Relaxed structures: Y2BiO2

In strained Y2BiO2, one O atom in 10 was replaced by N or F. All runs used one cell of 25 atoms, in which the atoms and the lattice normal to the strained plane relaxed.

N substituting for O in Y2BiO2 (I4/mmm), under -0.75% of biaxial strain in the (001) plane (on the ordered crystal's own axes), 1 in 10, relaxed in PBEsol:
{"group": "I-4", "cell": {"a": 8.515, "c": 13.708}, "sites": [["Bi", "2a", 0, 0, 0], ["Bi", "8g", 0.1011, 0.2993, 0.5001], ["N", "2c", 0, 0.5, 0.25], ["O", "2d", 0, 0.5, 0.75], ["O", "8g", 0.1006, 0.8054, 0.2495], ["O", "8g", 0.1015, 0.7984, 0.7473], ["Y", "4e", 0, 0, 0.3311], ["Y", "8g", 0.0973, 0.2986, 0.8302], ["Y", "8g", 0.0989, 0.3042, 0.1713]]}

F substituting for O in Y2BiO2 (I4/mmm), under -0.75% of biaxial strain in the (001) plane (on the ordered crystal's own axes), 1 in 10, relaxed in PBEsol:
{"group": "I-4", "cell": {"a": 8.515, "c": 13.198}, "sites": [["Bi", "2a", 0, 0, 0], ["Bi", "8g", 0.0935, 0.3017, 0.4994], ["F", "2c", 0, 0.5, 0.25], ["O", "2d", 0, 0.5, 0.75], ["O", "8g", 0.0965, 0.8009, 0.752], ["O", "8g", 0.0986, 0.7926, 0.2501], ["Y", "4e", 0, 0, 0.3337], ["Y", "8g", 0.1037, 0.3012, 0.8346], ["Y", "8g", 0.1044, 0.2895, 0.1604]]}
